Relaxed structures: Fe3Co3Ga2

The amount of Pt in Fe3Co3Ga2 was varied, by putting it in place of one Fe atom (next to 4 Fe and 4 Ga) in cells of 32 and 16 atoms. In each cell the atoms and the lattice relaxed.

Fe3Co3Ga2 (Pmmm), spin-polarized, relaxed in PBEsol:
{"group": "Pmmm", "cell": {"a": 3.922, "b": 3.943, "c": 5.796}, "sites": [["Co", "1c", 0, 0, 0.5], ["Co", "1f", 0.5, 0.5, 0], ["Co", "1h", 0.5, 0.5, 0.5], ["Fe", "1a", 0, 0, 0], ["Fe", "2s", 0.5, 0, 0.2484], ["Ga", "2r", 0, 0.5, 0.2518]]}

Fe3Co3Ga2 (Pmmm), spin-polarized, relaxed in HSE12:
{"group": "Pmmm", "cell": {"a": 4.066, "b": 4.125, "c": 6.0}, "sites": [["Co", "1c", 0, 0, 0.5], ["Co", "1f", 0.5, 0.5, 0], ["Co", "1h", 0.5, 0.5, 0.5], ["Fe", "1a", 0, 0, 0], ["Fe", "2s", 0.5, 0, 0.2552], ["Ga", "2r", 0, 0.5, 0.2629]]}

Fe3Co3Ga2 (Pmmm), spin-polarized, relaxed in HSE06:
{"group": "Pmmm", "cell": {"a": 4.032, "b": 4.073, "c": 5.993}, "sites": [["Co", "1c", 0, 0, 0.5], ["Co", "1f", 0.5, 0.5, 0], ["Co", "1h", 0.5, 0.5, 0.5], ["Fe", "1a", 0, 0, 0], ["Fe", "2s", 0.5, 0, 0.2558], ["Ga", "2r", 0, 0.5, 0.2623]]}

Pt substituting for Fe (next to 4 Fe and 4 Ga) in Fe3Co3Ga2 (Pmmm), 8.33% Pt, spin-polarized, relaxed in r2SCAN:
{"group": "Immm", "cell": {"a": 8.003, "b": 8.049, "c": 11.821}, "sites": [["Co", "4i", 0, 0, 0.2488], ["Co", "4j", 0, 0.5, 0.2503], ["Co", "8k", 0.25, 0.25, 0.25], ["Co", "8n", 0.2472, 0.2477, 0.5], ["Fe", "2b", 0, 0.5, 0.5], ["Fe", "2c", 0, 0, 0.5], ["Fe", "2d", 0, 0.5, 0], ["Fe", "8m", 0.2418, 0.5, 0.3703], ["Fe", "8m", 0.2492, 0, 0.3742], ["Ga", "8l", 0, 0.2491, 0.3714], ["Ga", "8l", 0, 0.2534, 0.1294], ["Pt", "2a", 0, 0, 0]]}

Pt substituting for Fe (next to 4 Fe and 4 Ga) in Fe3Co3Ga2 (Pmmm), 8.33% Pt, spin-polarized, relaxed in PBEsol:
{"group": "Immm", "cell": {"a": 7.902, "b": 7.912, "c": 11.704}, "sites": [["Co", "4i", 0, 0, 0.2478], ["Co", "4j", 0, 0.5, 0.2507], ["Co", "8k", 0.25, 0.25, 0.25], ["Co", "8n", 0.2498, 0.251, 0.5], ["Fe", "2b", 0, 0.5, 0.5], ["Fe", "2c", 0, 0, 0.5], ["Fe", "2d", 0, 0.5, 0], ["Fe", "8m", 0.24, 0.5, 0.3713], ["Fe", "8m", 0.2484, 0, 0.3764], ["Ga", "8l", 0, 0.2478, 0.3744], ["Ga", "8l", 0, 0.2575, 0.1284], ["Pt", "2a", 0, 0, 0]]}

Pt substituting for Fe (next to 4 Fe and 4 Ga) in Fe3Co3Ga2 (Pmmm), 16.7% Pt, spin-polarized, relaxed in r2SCAN:
{"group": "Fmmm", "cell": {"a": 8.097, "b": 8.098, "c": 11.751}, "sites": [["Co", "8e", 0.25, 0.25, 0], ["Co", "8f", 0.25, 0.25, 0.25], ["Co", "8i", 0, 0, 0.2464], ["Fe", "4b", 0, 0, 0.5], ["Fe", "16m", 0, 0.2404, 0.371], ["Ga", "16n", 0.2461, 0, 0.3708], ["Pt", "4a", 0, 0, 0]]}

Pt substituting for Fe (next to 4 Fe and 4 Ga) in Fe3Co3Ga2 (Pmmm), 16.7% Pt, spin-polarized, relaxed in PBEsol:
{"group": "Fmmm", "cell": {"a": 7.945, "b": 7.966, "c": 11.765}, "sites": [["Co", "8e", 0.25, 0.25, 0], ["Co", "8f", 0.25, 0.25, 0.25], ["Co", "8i", 0, 0, 0.243], ["Fe", "4b", 0, 0, 0.5], ["Fe", "16m", 0, 0.2383, 0.3719], ["Ga", "16n", 0.2412, 0, 0.3717], ["Pt", "4a", 0, 0, 0]]}

Pt substituting for Fe (next to 4 Fe and 4 Ga) in Fe3Co3Ga2 (Pmmm), 16.7% Pt, spin-polarized, relaxed in HSE12:
{"group": "Fmmm", "cell": {"a": 8.223, "b": 8.229, "c": 11.988}, "sites": [["Co", "8e", 0.25, 0.25, 0], ["Co", "8f", 0.25, 0.25, 0.25], ["Co", "8i", 0, 0, 0.2487], ["Fe", "4b", 0, 0, 0.5], ["Fe", "16m", 0, 0.2421, 0.3693], ["Ga", "16n", 0.2477, 0, 0.1317], ["Pt", "4a", 0, 0, 0]]}

Pt substituting for Fe (next to 4 Fe and 4 Ga) in Fe3Co3Ga2 (Pmmm), 16.7% Pt, spin-polarized, relaxed in HSE06:
{"group": "Fmmm", "cell": {"a": 8.183, "b": 8.191, "c": 11.972}, "sites": [["Co", "8e", 0.25, 0.25, 0], ["Co", "8f", 0.25, 0.25, 0.25], ["Co", "8i", 0, 0, 0.2486], ["Fe", "4b", 0, 0, 0.5], ["Fe", "16m", 0, 0.2418, 0.3695], ["Ga", "16n", 0.2486, 0, 0.1314], ["Pt", "4a", 0, 0, 0]]}
